Relaxed structures: InVO4

A uniaxial stress strained InVO4 along [100]. Positive strain is tensile. The atoms and the rest of the lattice relaxed, so that the only stress is the imposed one.

InVO4 (Cmcm), -1.6% uniaxial strain along [100], relaxed in r2SCAN (our DFT code):
{"group": "Cmcm", "cell": {"a": 5.653, "b": 8.593, "c": 6.685}, "sites": [["In", "4a", 0, 0, 0], ["O", "8f", 0, 0.2458, 0.5466], ["O", "8g", 0.2432, 0.0263, 0.25], ["V", "4c", 0, 0.3564, 0.75]]}

InVO4 (Cmcm), -1.6% uniaxial strain along [100], relaxed in PBEsol (our DFT code):
{"group": "Cmcm", "cell": {"a": 5.644, "b": 8.617, "c": 6.684}, "sites": [["In", "4a", 0, 0, 0], ["O", "8f", 0, 0.2451, 0.5466], ["O", "8g", 0.2433, 0.0268, 0.25], ["V", "4c", 0, 0.3556, 0.75]]}

InVO4 (Cmcm), -1.6% uniaxial strain along [100], relaxed in LDA (CP2K):
{"group": "Cmcm", "cell": {"a": 5.614, "b": 8.483, "c": 6.645}, "sites": [["In", "4a", 0, 0, 0], ["O", "8f", 0, 0.2479, 0.5447], ["O", "8g", 0.2431, 0.0233, 0.25], ["V", "4c", 0, 0.3585, 0.75]]}

InVO4 (Cmcm), -0.8% uniaxial strain along [100], relaxed in r2SCAN (our DFT code):
{"group": "Cmcm", "cell": {"a": 5.699, "b": 8.558, "c": 6.665}, "sites": [["In", "4a", 0, 0, 0], ["O", "8f", 0, 0.2469, 0.5462], ["O", "8g", 0.2432, 0.0255, 0.25], ["V", "4c", 0, 0.3581, 0.75]]}

InVO4 (Cmcm), -0.8% uniaxial strain along [100], relaxed in PBEsol (our DFT code):
{"group": "Cmcm", "cell": {"a": 5.69, "b": 8.583, "c": 6.663}, "sites": [["In", "4a", 0, 0, 0], ["O", "8f", 0, 0.2462, 0.5462], ["O", "8g", 0.2432, 0.0261, 0.25], ["V", "4c", 0, 0.3573, 0.75]]}

InVO4 (Cmcm), -0.8% uniaxial strain along [100], relaxed in LDA (CP2K):
{"group": "Cmcm", "cell": {"a": 5.66, "b": 8.444, "c": 6.623}, "sites": [["In", "4a", 0, 0, 0], ["O", "8f", 0, 0.2492, 0.5443], ["O", "8g", 0.2429, 0.0224, 0.25], ["V", "4c", 0, 0.3604, 0.75]]}

InVO4 (Cmcm), +0.8% uniaxial strain along [100], relaxed in r2SCAN (our DFT code):
{"group": "Cmcm", "cell": {"a": 5.791, "b": 8.488, "c": 6.625}, "sites": [["In", "4a", 0, 0, 0], ["O", "8f", 0, 0.2491, 0.5454], ["O", "8g", 0.243, 0.0242, 0.25], ["V", "4c", 0, 0.3617, 0.75]]}

InVO4 (Cmcm), +0.8% uniaxial strain along [100], relaxed in PBEsol (our DFT code):
{"group": "Cmcm", "cell": {"a": 5.782, "b": 8.513, "c": 6.622}, "sites": [["In", "4a", 0, 0, 0], ["O", "8f", 0, 0.2484, 0.5454], ["O", "8g", 0.243, 0.0247, 0.25], ["V", "4c", 0, 0.3609, 0.75]]}

InVO4 (Cmcm), +0.8% uniaxial strain along [100], relaxed in LDA (CP2K):
{"group": "Cmcm", "cell": {"a": 5.751, "b": 8.373, "c": 6.583}, "sites": [["In", "4a", 0, 0, 0], ["O", "8f", 0, 0.2514, 0.5435], ["O", "8g", 0.2427, 0.0209, 0.25], ["V", "4c", 0, 0.3642, 0.75]]}

InVO4 (Cmcm), +1.6% uniaxial strain along [100], relaxed in r2SCAN (our DFT code):
{"group": "Cmcm", "cell": {"a": 5.837, "b": 8.453, "c": 6.606}, "sites": [["In", "4a", 0, 0, 0], ["O", "8f", 0, 0.2502, 0.545], ["O", "8g", 0.2429, 0.0235, 0.25], ["V", "4c", 0, 0.3635, 0.75]]}

InVO4 (Cmcm), +1.6% uniaxial strain along [100], relaxed in PBEsol (our DFT code):
{"group": "Cmcm", "cell": {"a": 5.828, "b": 8.478, "c": 6.603}, "sites": [["In", "4a", 0, 0, 0], ["O", "8f", 0, 0.2495, 0.5451], ["O", "8g", 0.2429, 0.024, 0.25], ["V", "4c", 0, 0.3627, 0.75]]}

InVO4 (Cmcm), +1.6% uniaxial strain along [100], relaxed in LDA (CP2K):
{"group": "Cmcm", "cell": {"a": 5.797, "b": 8.334, "c": 6.563}, "sites": [["In", "4a", 0, 0, 0], ["O", "8f", 0, 0.2527, 0.5432], ["O", "8g", 0.2425, 0.0202, 0.25], ["V", "4c", 0, 0.3662, 0.75]]}

InVO4 (Cmcm), +1.6% uniaxial strain along [100], other dimensions held, relaxed in r2SCAN (our DFT code):
{"group": "Cmcm", "cell": {"a": 5.837, "b": 8.523, "c": 6.644}, "sites": [["In", "4a", 0, 0, 0], ["O", "8f", 0, 0.2483, 0.5468], ["O", "8g", 0.2428, 0.026, 0.25], ["V", "4c", 0, 0.3613, 0.75]]}

InVO4 (Cmcm), +1.6% uniaxial strain along [100], other dimensions held, relaxed in PBEsol (our DFT code):
{"group": "Cmcm", "cell": {"a": 5.828, "b": 8.548, "c": 6.642}, "sites": [["In", "4a", 0, 0, 0], ["O", "8f", 0, 0.2475, 0.5469], ["O", "8g", 0.2428, 0.0265, 0.25], ["V", "4c", 0, 0.3606, 0.75]]}

InVO4 (Cmcm), +1.6% uniaxial strain along [100], other dimensions held, relaxed in LDA (CP2K):
{"group": "Cmcm", "cell": {"a": 5.797, "b": 8.408, "c": 6.602}, "sites": [["In", "4a", 0, 0, 0], ["O", "8f", 0, 0.2506, 0.5451], ["O", "8g", 0.2423, 0.0229, 0.25], ["V", "4c", 0, 0.3639, 0.75]]}
